Computed properties of Y3ScAs3S (Amm2)

Y3ScAs3S was derived from Sc4Sb3Se (Cmmm) by replacing Sb by As, then replacing Se by S, then replacing 75% of the Sc by Y in an ordered pattern.

We optimised the atoms and lattice with plane-wave r2SCAN in our DFT code, keeping the symmetry. For comparison we relaxed it with PBEsol (our DFT code) and the machine-learned potential PET-OMAD-S.

Computing times, on virtual CPUs of a shared AMD EPYC server
Method | k-points | One run
r2SCAN (our DFT code) | 6×6×10 | 1.7 min on 1 CPU
PBEsol (our DFT code) | 6×6×10 | 73 s on 1 CPU
r2SCAN+rVV10 (VASP) | 6×6×10 | not given
HSE06 (our DFT code) | 5×5×8 | 65 s on 6 CPUs
PET-OMAD-S | n/a | under 1 s on 1 CPU
One run is the wall time to compute the 8-atom cell from scratch, at fixed geometry with those k-points, plus any analysis of its bands, orbitals and charges, which differs between methods.

The formation energy's elemental references include the S8 molecule. The density of states is a broadened average over interpolated bands, and can be 20% or more from the value at the Fermi level itself.

The crystal is orthorhombic (Amm2). Its primitive cell in POSCAR format:
Y3ScAs3S
1.0
4.0241 -5.6516 0
4.0241 5.6516 0
0 0 4.0277
Y Sc S As
3 1 1 3
Direct
0.2529 0.2529 0
0.7517 0.2484 0.5
0.2484 0.7517 0.5
0.7439 0.7439 0
0.9932 0.9932 0.5
0.5095 0.5095 0.5
0.9948 0.5056 0
0.5056 0.9948 0

At 0 K, r2SCAN finds no imaginary vibration at the zone centre. Its r2SCAN energy of mixing from Sc4As3S and Y4As3S in the Cmmm structure is +24 meV/atom.

Property | r2SCAN | PBEsol | PET-OMAD-S
Formation energy (eV/atom) | −1.918 | −1.698 | −1.704
Volume per atom (Å³) | 22.90 | 22.06 | 21.99
Bulk modulus (GPa) | n/a | 88 | 88
Density of states within 0.4 eV of E_F (states/eV per atom) | 0.24 | 0.24 | n/a
Shear modulus (GPa) | n/a | 59 | 55
Debye temperature from elasticity (K) | n/a | 389 | 376

It has no band gap in r2SCAN, and the states at the Fermi level are mainly Y d and Sc d. It has none in HSE06 either.